Relaxed structures: MgSiP2

In MgSiP2, one Mg atom in 10 was replaced by Ca or Sn. All runs used one cell of 40 atoms, in which the atoms and the lattice relaxed.

Ca substituting for Mg in MgSiP2 (I-42d), 1 in 10, relaxed in r2SCAN:
{"group": "I-4", "cell": {"a": 12.966, "c": 10.046}, "sites": [["Ca", "2d", 0, 0.5, 0.75], ["Mg", "2b", 0, 0, 0.5], ["Mg", "8g", 0.1012, 0.7016, 0.003], ["Mg", "8g", 0.1025, 0.2023, 0.2475], ["P", "8g", 0.0335, 0.8589, 0.8763], ["P", "8g", 0.0457, 0.3217, 0.6166], ["P", "8g", 0.0592, 0.3693, 0.1223], ["P", "8g", 0.0636, 0.8408, 0.3707], ["P", "8g", 0.2312, 0.2594, 0.8743], ["Si", "2a", 0, 0, 0], ["Si", "2c", 0, 0.5, 0.25], ["Si", "8g", 0.0988, 0.7027, 0.4986], ["Si", "8g", 0.0996, 0.1961, 0.7509]]}

Ca substituting for Mg in MgSiP2 (I-42d), 1 in 10, relaxed in PBEsol:
{"group": "I-4", "cell": {"a": 13.02, "c": 9.864}, "sites": [["Ca", "2d", 0, 0.5, 0.75], ["Mg", "2b", 0, 0, 0.5], ["Mg", "8g", 0.101, 0.7015, 0.0028], ["Mg", "8g", 0.1027, 0.2027, 0.247], ["P", "8g", 0.0336, 0.859, 0.8763], ["P", "8g", 0.0456, 0.322, 0.6173], ["P", "8g", 0.0592, 0.3695, 0.1218], ["P", "8g", 0.0632, 0.8406, 0.3703], ["P", "8g", 0.2313, 0.2593, 0.8746], ["Si", "2a", 0, 0, 0], ["Si", "2c", 0, 0.5, 0.25], ["Si", "8g", 0.0988, 0.7028, 0.4988], ["Si", "8g", 0.0998, 0.1959, 0.7512]]}

Ca substituting for Mg in MgSiP2 (I-42d), 1 in 10, relaxed in r2SCAN+D3(BJ)-ATM:
{"group": "I-4", "cell": {"a": 12.939, "c": 9.968}, "sites": [["Ca", "2d", 0, 0.5, 0.75], ["Mg", "2b", 0, 0, 0.5], ["Mg", "8g", 0.1011, 0.7016, 0.003], ["Mg", "8g", 0.1026, 0.2024, 0.2473], ["P", "8g", 0.0337, 0.8588, 0.8763], ["P", "8g", 0.0459, 0.3217, 0.6166], ["P", "8g", 0.0591, 0.3692, 0.1222], ["P", "8g", 0.0633, 0.8408, 0.3706], ["P", "8g", 0.2314, 0.2593, 0.8743], ["Si", "2a", 0, 0, 0], ["Si", "2c", 0, 0.5, 0.25], ["Si", "8g", 0.0988, 0.7028, 0.4987], ["Si", "8g", 0.0997, 0.196, 0.751]]}

Sn substituting for Mg in MgSiP2 (I-42d), 1 in 10, relaxed in r2SCAN:
{"group": "I-4", "cell": {"a": 12.947, "c": 10.063}, "sites": [["Mg", "2b", 0, 0, 0.5], ["Mg", "8g", 0.1001, 0.7027, 0.0038], ["Mg", "8g", 0.1022, 0.2023, 0.2502], ["P", "8g", 0.0343, 0.8593, 0.8753], ["P", "8g", 0.0462, 0.322, 0.614], ["P", "8g", 0.0588, 0.3683, 0.1241], ["P", "8g", 0.0643, 0.8404, 0.3728], ["P", "8g", 0.2304, 0.259, 0.8739], ["Si", "2a", 0, 0, 0], ["Si", "2c", 0, 0.5, 0.25], ["Si", "8g", 0.099, 0.1962, 0.7504], ["Si", "8g", 0.1002, 0.7014, 0.4982], ["Sn", "2d", 0, 0.5, 0.75]]}

Sn substituting for Mg in MgSiP2 (I-42d), 1 in 10, relaxed in PBEsol:
{"group": "I-4", "cell": {"a": 12.998, "c": 9.886}, "sites": [["Mg", "2d", 0, 0.5, 0.75], ["Mg", "8g", 0.0998, 0.2034, 0.254], ["Mg", "8g", 0.1022, 0.7026, 0.5019], ["P", "8g", 0.0347, 0.3597, 0.1244], ["P", "8g", 0.0462, 0.8234, 0.8637], ["P", "8g", 0.0585, 0.868, 0.3745], ["P", "8g", 0.0646, 0.3402, 0.6236], ["P", "8g", 0.2299, 0.7587, 0.1239], ["Si", "2b", 0, 0, 0.5], ["Si", "2c", 0, 0.5, 0.25], ["Si", "8g", 0.0987, 0.6963, 0.9998], ["Si", "8g", 0.1006, 0.2007, 0.7483], ["Sn", "2a", 0, 0, 0]]}

Sn substituting for Mg in MgSiP2 (I-42d), 1 in 10, relaxed in r2SCAN+D3(BJ)-ATM:
{"group": "I-4", "cell": {"a": 12.919, "c": 9.983}, "sites": [["Mg", "2b", 0, 0, 0.5], ["Mg", "8g", 0.1, 0.7027, 0.0038], ["Mg", "8g", 0.1023, 0.2023, 0.2501], ["P", "8g", 0.0345, 0.8593, 0.8753], ["P", "8g", 0.0463, 0.3224, 0.614], ["P", "8g", 0.0587, 0.3682, 0.124], ["P", "8g", 0.064, 0.8404, 0.3728], ["P", "8g", 0.2305, 0.2589, 0.8739], ["Si", "2a", 0, 0, 0], ["Si", "2c", 0, 0.5, 0.25], ["Si", "8g", 0.099, 0.1961, 0.7504], ["Si", "8g", 0.1002, 0.7014, 0.4982], ["Sn", "2d", 0, 0.5, 0.75]]}
